Relaxed structures: VRh

A uniaxial stress strained VRh along [010]. Positive strain is tensile. The atoms and the rest of the lattice relaxed, so that the only stress is the imposed one.

VRh (Cmmm), -0.75% uniaxial strain along [010], relaxed in r2SCAN (VASP):
{"group": "Cmmm", "cell": {"a": 5.758, "b": 6.652, "c": 2.798}, "sites": [["Rh", "4j", 0, 0.2845, 0.5], ["V", "4g", 0.2033, 0, 0]]}

VRh (Cmmm), -0.75% uniaxial strain along [010], relaxed in PBEsol (VASP):
{"group": "Cmmm", "cell": {"a": 5.796, "b": 6.568, "c": 2.76}, "sites": [["Rh", "4j", 0, 0.2866, 0.5], ["V", "4g", 0.2036, 0, 0]]}

VRh (Cmmm), -1.5% uniaxial strain along [010], relaxed in r2SCAN (VASP):
{"group": "Cmmm", "cell": {"a": 5.78, "b": 6.602, "c": 2.802}, "sites": [["Rh", "4j", 0, 0.2849, 0.5], ["V", "4g", 0.2028, 0, 0]]}

VRh (Cmmm), -1.5% uniaxial strain along [010], relaxed in PBEsol (VASP):
{"group": "Cmmm", "cell": {"a": 5.821, "b": 6.518, "c": 2.763}, "sites": [["Rh", "4j", 0, 0.2871, 0.5], ["V", "4g", 0.2031, 0, 0]]}

VRh (Cmmm), -2.25% uniaxial strain along [010], relaxed in r2SCAN (VASP):
{"group": "Cmmm", "cell": {"a": 5.803, "b": 6.551, "c": 2.806}, "sites": [["Rh", "4j", 0, 0.2853, 0.5], ["V", "4g", 0.2022, 0, 0]]}

VRh (Cmmm), -2.25% uniaxial strain along [010], relaxed in PBEsol (VASP):
{"group": "Cmmm", "cell": {"a": 5.848, "b": 6.469, "c": 2.765}, "sites": [["Rh", "4j", 0, 0.2875, 0.5], ["V", "4g", 0.2026, 0, 0]]}

VRh (Cmmm), -2.25% uniaxial strain along [010], other dimensions held, relaxed in r2SCAN (VASP):
{"group": "Cmmm", "cell": {"a": 5.738, "b": 6.551, "c": 2.794}, "sites": [["Rh", "4j", 0, 0.2849, 0.5], ["V", "4g", 0.203, 0, 0]]}

VRh (Cmmm), -2.25% uniaxial strain along [010], other dimensions held, relaxed in PBEsol (VASP):
{"group": "Cmmm", "cell": {"a": 5.771, "b": 6.469, "c": 2.756}, "sites": [["Rh", "4j", 0, 0.2868, 0.5], ["V", "4g", 0.2033, 0, 0]]}
